Relaxed structures: Y2C

Biaxial strain was applied to Y2C in the (0001) plane. Positive strain is tensile. The atoms and the rest of the lattice relaxed, so that the only stress is the imposed one.

Y2C (R-3m), +1.5% biaxial strain in the (0001) plane, relaxed in PBEsol (our DFT code):
{"group": "R-3m", "cell": {"a": 3.615, "c": 18.158}, "sites": [["C", "3a", 0, 0, 0], ["Y", "6c", 0, 0, 0.2602]]}

Y2C (R-3m), +1.5% biaxial strain in the (0001) plane, relaxed in PBE (Quantum ESPRESSO):
{"group": "R-3m", "cell": {"a": 3.661, "c": 18.277}, "sites": [["C", "3a", 0, 0, 0], ["Y", "6c", 0, 0, 0.2603]]}

Y2C (R-3m), +1.5% biaxial strain in the (0001) plane, relaxed in r2SCAN (our DFT code):
{"group": "R-3m", "cell": {"a": 3.671, "c": 18.288}, "sites": [["C", "3a", 0, 0, 0], ["Y", "6c", 0, 0, 0.2601]]}

Y2C (R-3m), +1.5% biaxial strain in the (0001) plane, relaxed in LDA (SIESTA):
{"group": "R-3m", "cell": {"a": 3.581, "c": 17.919}, "sites": [["C", "3a", 0, 0, 0], ["Y", "6c", 0, 0, 0.2596]]}

Y2C (R-3m), +3% biaxial strain in the (0001) plane, relaxed in PBEsol (our DFT code):
{"group": "R-3m", "cell": {"a": 3.669, "c": 18.038}, "sites": [["C", "3a", 0, 0, 0], ["Y", "6c", 0, 0, 0.2603]]}

Y2C (R-3m), +3% biaxial strain in the (0001) plane, relaxed in PBE (Quantum ESPRESSO):
{"group": "R-3m", "cell": {"a": 3.715, "c": 18.161}, "sites": [["C", "3a", 0, 0, 0], ["Y", "6c", 0, 0, 0.2604]]}

Y2C (R-3m), +3% biaxial strain in the (0001) plane, relaxed in r2SCAN (our DFT code):
{"group": "R-3m", "cell": {"a": 3.725, "c": 18.173}, "sites": [["C", "3a", 0, 0, 0], ["Y", "6c", 0, 0, 0.2602]]}

Y2C (R-3m), +3% biaxial strain in the (0001) plane, relaxed in LDA (SIESTA):
{"group": "R-3m", "cell": {"a": 3.634, "c": 17.79}, "sites": [["C", "3a", 0, 0, 0], ["Y", "6c", 0, 0, 0.2597]]}

Y2C (R-3m), +4.5% biaxial strain in the (0001) plane, relaxed in PBEsol (our DFT code):
{"group": "R-3m", "cell": {"a": 3.722, "c": 17.908}, "sites": [["C", "3a", 0, 0, 0], ["Y", "6c", 0, 0, 0.2604]]}

Y2C (R-3m), +4.5% biaxial strain in the (0001) plane, relaxed in PBE (Quantum ESPRESSO):
{"group": "R-3m", "cell": {"a": 3.769, "c": 18.038}, "sites": [["C", "3a", 0, 0, 0], ["Y", "6c", 0, 0, 0.2605]]}

Y2C (R-3m), +4.5% biaxial strain in the (0001) plane, relaxed in r2SCAN (our DFT code):
{"group": "R-3m", "cell": {"a": 3.779, "c": 18.057}, "sites": [["C", "3a", 0, 0, 0], ["Y", "6c", 0, 0, 0.2602]]}

Y2C (R-3m), +4.5% biaxial strain in the (0001) plane, relaxed in LDA (SIESTA):
{"group": "R-3m", "cell": {"a": 3.687, "c": 17.65}, "sites": [["C", "3a", 0, 0, 0], ["Y", "6c", 0, 0, 0.2597]]}

Y2C (R-3m), +4.5% biaxial strain in the (0001) plane, other dimensions held, relaxed in PBEsol (our DFT code):
{"group": "R-3m", "cell": {"a": 3.722, "c": 18.271}, "sites": [["C", "3a", 0, 0, 0], ["Y", "6c", 0, 0, 0.2615]]}

Y2C (R-3m), +4.5% biaxial strain in the (0001) plane, other dimensions held, relaxed in PBE (Quantum ESPRESSO):
{"group": "R-3m", "cell": {"a": 3.769, "c": 18.39}, "sites": [["C", "3a", 0, 0, 0], ["Y", "6c", 0, 0, 0.2616]]}

Y2C (R-3m), +4.5% biaxial strain in the (0001) plane, other dimensions held, relaxed in r2SCAN (our DFT code):
{"group": "R-3m", "cell": {"a": 3.779, "c": 18.401}, "sites": [["C", "3a", 0, 0, 0], ["Y", "6c", 0, 0, 0.2612]]}

Y2C (R-3m), +4.5% biaxial strain in the (0001) plane, other dimensions held, relaxed in LDA (SIESTA):
{"group": "R-3m", "cell": {"a": 3.687, "c": 18.042}, "sites": [["C", "3a", 0, 0, 0], ["Y", "6c", 0, 0, 0.2609]]}
